NiAgIr6 (P4/mmm)

This crystal was derived from PtAgCu6 (P4/mmm) by replacing Cu by Ir, then replacing Pt by Ni.

Method
Our DFT code relaxed the cell in r2SCAN, with our DFT code's soft PAW datasets, plane waves to 500 eV, Gaussian smearing of 0.1 eV. A copy was also relaxed with the hybrid HSE06 (our DFT code) and PBEsol (our DFT code).

Computing times, on virtual CPUs of a shared AMD EPYC server
Method | k-points | One run
r2SCAN (our DFT code) | 9×9×5 | 91 s on 1 CPU
PBEsol (our DFT code) | 9×9×5 | 63 s on 1 CPU
r2SCAN+SOC (VASP) | 9×9×5 | not given
r2SCAN (our DFT code, second run) | 9×9×5 | 65 s on 1 CPU
r2SCAN-L (VASP) | 9×9×5 | not given
HSE06 (our DFT code) | 7×7×4 | 48 s on 8 CPUs
HSE12s (our DFT code) | 7×7×4 | 65 s on 8 CPUs
PBEsol+DMFT (w2dynamics) | 10×10×6 | not given
One run is the wall time to compute the 8-atom cell from scratch, at fixed geometry with those k-points, plus any analysis of its bands, orbitals and charges, which differs between methods. DMFT's k-points and times are for primitive cells, which can have fewer atoms, and one run covers its bands and all the iterations of its loop.

r2SCAN tends to overstate a metal's moments. HSE06 tends to make a metal's bands too wide and its moments too large, so a GGA is often nearer to measurement. The density of states is a broadened average over interpolated bands, and can be 20% or more from the value at the Fermi level itself. Bulk NiAgIr6 was computed with parallel spins. At its relaxed geometry under PBEsol, one antiparallel start ends within 15 meV per magnetic atom, so the true order is left open. That test may not hold for r2SCAN, which finds much larger moments. A review of the runs doubts the volume per atom, density of states and spin moment per atom from HSE12s (our DFT code), as the run may have ended in a false, metastable or unconverged electronic or spin state.

Structure
The crystal is tetragonal (P4/mmm). Its primitive cell in POSCAR format:
NiAgIr6
1.0
3.8454 0 0
0 3.8454 0
0 0 7.6955
Ir Ag Ni
6 1 1
Direct
0.5 0.5 0
0.5 0.5 0.5
0 0.5 0.2391
0 0.5 0.7609
0.5 0 0.2391
0.5 0 0.7609
0 0 0.5
0 0 0

Properties
Property | Method and value
Formation energy (eV/atom) | r2SCAN gives 0.284, HSE06 gives 0.290, PBEsol gives 0.304
Spin moment per atom (μB) | r2SCAN gives 0.53, HSE06 gives 0.66, PBEsol gives 0.28
Volume per atom (Å³) | r2SCAN gives 14.22, HSE06 gives 14.12, PBEsol gives 13.98
Bulk modulus (GPa) | r2SCAN gives 298, HSE06 gives 298, PBEsol gives 315
Density of states at E_F (states/eV per atom) | r2SCAN gives 0.97, HSE06 gives 0.62, PBEsol gives 1.53
Shear modulus (GPa) | r2SCAN gives 132, HSE06 gives 124, PBEsol gives 134

It has no band gap in r2SCAN, and the states at the Fermi level are mainly Ir d. It has none in HSE06 or HSE12s either. Dynamical mean-field theory (PBEsol+DMFT in w2dynamics; U = 8.5 eV and J = 0.93 eV on Ni d) describes the paramagnet at 600 K. Such results depend on U and J. The paramagnet is a Fermi liquid. It has a mass enhancement of 1.1 and no large unscreened d moment.

Stability
At 0 K, PBEsol finds no imaginary vibration at the zone centre. In r2SCAN it is unstable against its elements.